IrCo8Ni3 (P3m1)

The starting structure is that of Co (P-3m1), with 1/4 of the Co replaced by Ni and 1/12 of the Co replaced by Ir in one ordered arrangement.

How was it computed?
We optimised the atoms and lattice with plane-wave r2SCAN in our DFT code, keeping the symmetry. We then ran EV93 (VASP) on the result. For comparison we relaxed it with PBEsol (our DFT code) and the machine-learned potential PET-OMat-S.

Computing times, on virtual CPUs of a shared AMD EPYC server
Method | k-points | One run
r2SCAN (our DFT code) | 16×16×2 | 2.6 min on 4 CPUs
PBEsol (our DFT code) | 16×16×2 | 85 s on 4 CPUs
EV93 (VASP) | 16×16×2 | not given
r2SCAN (our DFT code, second run) | 16×16×2 | 2.8 min on 2 CPUs
PET-OMat-S | n/a | under 1 s on 1 CPU
One run is the wall time to compute the 12-atom cell from scratch, at fixed geometry with those k-points, plus any analysis of its bands, orbitals and charges, which differs between methods.

r2SCAN tends to overstate a metal's moments. EV93 is Engel and Vosko's GGA, whose exchange was fitted to atoms' potentials and not to energies. The density of states is a broadened average over interpolated bands, and can be 20% or more from the value at the Fermi level itself. The spins were started parallel, and another order may lie lower. The k-mesh alone can make changes of about 3% in the density of states, so its trend here is hardly resolved.

What does the calculation predict?
Property | r2SCAN | PBEsol | PET-OMat-S | EV93
Formation energy (eV/atom) | 0.028 | 0.048 | 0.033 | n/a
Bulk modulus (GPa) | n/a | n/a | 168 | n/a
Density of states within 0.4 eV of E_F (states/eV per atom) | 0.84 | 1.09 | n/a | 1.02

What is known of its stability?
At 0 K, PET-OMat-S finds no imaginary vibration at the zone centre. In r2SCAN it is unstable against its elements.

Where are the atoms?
The crystal is trigonal (P3m1). Its primitive cell in POSCAR format:
IrCo8Ni3
1.0
2.5265 0 0
-1.2632 2.188 0
0 0 24.1841
Co Ni Ir
8 3 1
Direct
0.6667 0.3333 0.1295
0 0 0.2096
0.6667 0.3333 0.2943
0 0 0.3745
0.6667 0.3333 0.6218
0 0 0.7031
0.6667 0.3333 0.7849
0.6667 0.3333 0.9642
0 0 0.0464
0.6667 0.3333 0.4567
0 0 0.5399
0 0 0.8751